Tetragonal Ti2RuGe2 from first principles

This crystal was built from Hf2RuGe2 (P4/mbm) by replacing Hf by Ti.

Method
Structure relaxed by r2SCAN in a DFT program. Relaxed separately: the hybrid HSE06, PBEsol and the machine-learned potential PET-OMat-S.

Computing times, on virtual CPUs of a shared AMD EPYC server
Method | k-points | One run
r2SCAN | 5×5×8 | 61 s on 1 CPU
PBEsol | 5×5×8 | 22 s on 1 CPU
r2SCAN+SOC | 5×5×8 | 54 s on 2 CPUs
HSE06 | 5×5×8 | 62 s on 6 CPUs
HSE12 | 5×5×8 | 66 s on 6 CPUs
PET-OMat-S | n/a | under 1 s on 1 CPU
PBEsol+DMFT (w2dynamics) | 10×6×6 | not given
One run is the wall time to compute the 10-atom cell from scratch, at fixed geometry with those k-points, plus any analysis of its bands, orbitals and charges, which differs between methods. DMFT's k-points and times are for primitive cells, which can have fewer atoms, and one run covers its bands and all the iterations of its loop.

A machine-learned potential finds that this structure, once disturbed, distorts and gains at least 24 meV per atom. HSE06 tends to make a metal's bands too wide and its moments too large, so a GGA is often nearer to measurement. The density of states is a broadened average over interpolated bands, and can be 20% or more from the value at the Fermi level itself.

Properties
Property | r2SCAN | HSE06 | PBEsol | PET-OMat-S
Formation energy (eV/atom) | −0.628 | −0.690 | −0.637 | −0.570
Volume per atom (Å³) | 15.40 | 15.25 | 15.10 | 15.65
Bulk modulus (GPa) | 169 | n/a | 171 | 148
Density of states at E_F (states/eV per atom) | 0.53 | 0.32 | 0.64 | n/a
Shear modulus (GPa) | 91 | n/a | 92 | 75
Debye temperature from elasticity (K) | 469 | n/a | 470 | 426
Highest phonon at Γ (cm⁻¹) | n/a | n/a | 319 | 302

It has no band gap in r2SCAN, and the states at the Fermi level are mainly Ti d and Ru d. It has none in HSE06 or HSE12 either. Dynamical mean-field theory (PBEsol+DMFT in w2dynamics; U = 4.7 eV and J = 0.62 eV on Ru d; U = 3.7 eV and J = 0.57 eV on Ti d) describes the paramagnet at 600 K. Such results depend on U and J. The paramagnet is a Fermi liquid. It has a mass enhancement of 1.2 and no large unscreened d moment.

Stability
At 0 K, PBEsol finds it unstable, with imaginary vibration at the zone centre (down to 50i cm⁻¹).

Structure
The crystal is tetragonal (P4/mbm). Its primitive cell in POSCAR format:
Ti2RuGe2
1.0
6.3251 0 0
0 6.3251 0
0 0 3.8482
Ge Ru Ti
4 2 4
Direct
0.361 0.861 0.5
0.639 0.139 0.5
0.139 0.361 0.5
0.861 0.639 0.5
0 0 0.5
0.5 0.5 0.5
0.1678 0.6678 0
0.8322 0.3322 0
0.3322 0.1678 0
0.6678 0.8322 0